Relaxed structures: SrMgAl3

In SrMgAl3, every Al atom was replaced by Ga or Sn. Each began in the structure of SrMgAl3, and the atoms and the lattice relaxed within its symmetry.

SrMgAl3 (I-4m2), relaxed in vdW-DF3-opt1 (Quantum ESPRESSO):
{"group": "I-4m2", "cell": {"a": 4.439, "c": 11.697}, "sites": [["Al", "2c", 0, 0.5, 0.25], ["Al", "4e", 0, 0, 0.3893], ["Mg", "2d", 0, 0.5, 0.75], ["Sr", "2a", 0, 0, 0]]}

SrMgAl3 (I-4m2), relaxed in LDA (GPAW):
{"group": "I-4m2", "cell": {"a": 4.394, "c": 11.604}, "sites": [["Al", "2c", 0, 0.5, 0.25], ["Al", "4e", 0, 0, 0.3894], ["Mg", "2d", 0, 0.5, 0.75], ["Sr", "2a", 0, 0, 0]]}

SrMgAl3 (I-4m2), relaxed in revTPSS (VASP):
{"group": "I-4m2", "cell": {"a": 4.449, "c": 11.728}, "sites": [["Al", "2c", 0, 0.5, 0.25], ["Al", "4e", 0, 0, 0.3894], ["Mg", "2d", 0, 0.5, 0.75], ["Sr", "2a", 0, 0, 0]]}

SrMgAl3 (I-4m2), relaxed in HSE12 (our DFT code):
{"group": "I-4m2", "cell": {"a": 4.468, "c": 11.768}, "sites": [["Al", "2c", 0, 0.5, 0.25], ["Al", "4e", 0, 0, 0.3892], ["Mg", "2d", 0, 0.5, 0.75], ["Sr", "2a", 0, 0, 0]]}

SrMgGa3 (I-4m2), relaxed in PBEsol (our DFT code):
{"group": "I-4m2", "cell": {"a": 4.352, "c": 11.381}, "sites": [["Ga", "2c", 0, 0.5, 0.25], ["Ga", "4e", 0, 0, 0.3898], ["Mg", "2d", 0, 0.5, 0.75], ["Sr", "2a", 0, 0, 0]]}

SrMgGa3 (I-4m2), relaxed in vdW-DF3-opt1 (Quantum ESPRESSO):
{"group": "I-4m2", "cell": {"a": 4.352, "c": 11.394}, "sites": [["Ga", "2c", 0, 0.5, 0.25], ["Ga", "4e", 0, 0, 0.3896], ["Mg", "2d", 0, 0.5, 0.75], ["Sr", "2a", 0, 0, 0]]}

SrMgGa3 (I-4m2), relaxed in LDA (GPAW):
{"group": "I-4m2", "cell": {"a": 4.307, "c": 11.275}, "sites": [["Ga", "2c", 0, 0.5, 0.25], ["Ga", "4e", 0, 0, 0.3896], ["Mg", "2d", 0, 0.5, 0.75], ["Sr", "2a", 0, 0, 0]]}

SrMgGa3 (I-4m2), relaxed in revTPSS (VASP):
{"group": "I-4m2", "cell": {"a": 4.361, "c": 11.382}, "sites": [["Ga", "2c", 0, 0.5, 0.25], ["Ga", "4e", 0, 0, 0.3895], ["Mg", "2d", 0, 0.5, 0.75], ["Sr", "2a", 0, 0, 0]]}

SrMgGa3 (I-4m2), relaxed in HSE12 (our DFT code):
{"group": "I-4m2", "cell": {"a": 4.4, "c": 11.468}, "sites": [["Ga", "2c", 0, 0.5, 0.25], ["Ga", "4e", 0, 0, 0.3895], ["Mg", "2d", 0, 0.5, 0.75], ["Sr", "2a", 0, 0, 0]]}

SrMgGa3 (I-4m2), relaxed in HSE06 (our DFT code):
{"group": "I-4m2", "cell": {"a": 4.406, "c": 11.485}, "sites": [["Ga", "2c", 0, 0.5, 0.25], ["Ga", "4e", 0, 0, 0.3895], ["Mg", "2d", 0, 0.5, 0.75], ["Sr", "2a", 0, 0, 0]]}

SrMgSn3 (I-4m2), relaxed in PBEsol (our DFT code):
{"group": "I-4m2", "cell": {"a": 4.541, "c": 14.026}, "sites": [["Mg", "2d", 0, 0.5, 0.75], ["Sn", "2c", 0, 0.5, 0.25], ["Sn", "4e", 0, 0, 0.3939], ["Sr", "2a", 0, 0, 0]]}

SrMgSn3 (I-4m2), relaxed in vdW-DF3-opt1 (Quantum ESPRESSO):
{"group": "I-4m2", "cell": {"a": 4.53, "c": 14.134}, "sites": [["Mg", "2d", 0, 0.5, 0.75], ["Sn", "2c", 0, 0.5, 0.25], ["Sn", "4e", 0, 0, 0.3939], ["Sr", "2a", 0, 0, 0]]}

SrMgSn3 (I-4m2), relaxed in LDA (GPAW):
{"group": "I-4m2", "cell": {"a": 4.482, "c": 13.878}, "sites": [["Mg", "2d", 0, 0.5, 0.75], ["Sn", "2c", 0, 0.5, 0.25], ["Sn", "4e", 0, 0, 0.3938], ["Sr", "2a", 0, 0, 0]]}

SrMgSn3 (I-4m2), relaxed in revTPSS (VASP):
{"group": "I-4m2", "cell": {"a": 4.55, "c": 14.068}, "sites": [["Mg", "2d", 0, 0.5, 0.75], ["Sn", "2c", 0, 0.5, 0.25], ["Sn", "4e", 0, 0, 0.3938], ["Sr", "2a", 0, 0, 0]]}

SrMgSn3 (I-4m2), relaxed in HSE12 (our DFT code):
{"group": "I-4m2", "cell": {"a": 4.648, "c": 13.805}, "sites": [["Mg", "2d", 0, 0.5, 0.75], ["Sn", "2c", 0, 0.5, 0.25], ["Sn", "4e", 0, 0, 0.3902], ["Sr", "2a", 0, 0, 0]]}

SrMgSn3 (I-4m2), relaxed in HSE06 (our DFT code):
{"group": "I-4m2", "cell": {"a": 4.652, "c": 13.823}, "sites": [["Mg", "2d", 0, 0.5, 0.75], ["Sn", "2c", 0, 0.5, 0.25], ["Sn", "4e", 0, 0, 0.3906], ["Sr", "2a", 0, 0, 0]]}

SrMgGa3 (I-4m2), held on the lattice of SrMgAl3, relaxed in r2SCAN (our DFT code):
{"group": "I-4m2", "cell": {"a": 4.476, "c": 11.768}, "sites": [["Ga", "2c", 0, 0.5, 0.25], ["Ga", "4e", 0, 0, 0.3892], ["Mg", "2d", 0, 0.5, 0.75], ["Sr", "2a", 0, 0, 0]]}

SrMgGa3 (I-4m2), held on the lattice of SrMgAl3, relaxed in PBEsol (our DFT code):
{"group": "I-4m2", "cell": {"a": 4.436, "c": 11.718}, "sites": [["Ga", "2c", 0, 0.5, 0.25], ["Ga", "4e", 0, 0, 0.3898], ["Mg", "2d", 0, 0.5, 0.75], ["Sr", "2a", 0, 0, 0]]}

SrMgGa3 (I-4m2), held on the lattice of SrMgAl3, relaxed in vdW-DF3-opt1 (Quantum ESPRESSO):
{"group": "I-4m2", "cell": {"a": 4.439, "c": 11.697}, "sites": [["Ga", "2c", 0, 0.5, 0.25], ["Ga", "4e", 0, 0, 0.3896], ["Mg", "2d", 0, 0.5, 0.75], ["Sr", "2a", 0, 0, 0]]}

SrMgGa3 (I-4m2), held on the lattice of SrMgAl3, relaxed in LDA (GPAW):
{"group": "I-4m2", "cell": {"a": 4.394, "c": 11.604}, "sites": [["Ga", "2c", 0, 0.5, 0.25], ["Ga", "4e", 0, 0, 0.3896], ["Mg", "2d", 0, 0.5, 0.75], ["Sr", "2a", 0, 0, 0]]}

SrMgGa3 (I-4m2), held on the lattice of SrMgAl3, relaxed in revTPSS (VASP):
{"group": "I-4m2", "cell": {"a": 4.449, "c": 11.728}, "sites": [["Ga", "2c", 0, 0.5, 0.25], ["Ga", "4e", 0, 0, 0.3896], ["Mg", "2d", 0, 0.5, 0.75], ["Sr", "2a", 0, 0, 0]]}

SrMgGa3 (I-4m2), held on the lattice of SrMgAl3, relaxed in HSE12 (our DFT code):
{"group": "I-4m2", "cell": {"a": 4.468, "c": 11.766}, "sites": [["Ga", "2c", 0, 0.5, 0.25], ["Ga", "4e", 0, 0, 0.3894], ["Mg", "2d", 0, 0.5, 0.75], ["Sr", "2a", 0, 0, 0]]}

SrMgGa3 (I-4m2), held on the lattice of SrMgAl3, relaxed in HSE06 (our DFT code):
{"group": "I-4m2", "cell": {"a": 4.473, "c": 11.777}, "sites": [["Ga", "2c", 0, 0.5, 0.25], ["Ga", "4e", 0, 0, 0.3894], ["Mg", "2d", 0, 0.5, 0.75], ["Sr", "2a", 0, 0, 0]]}
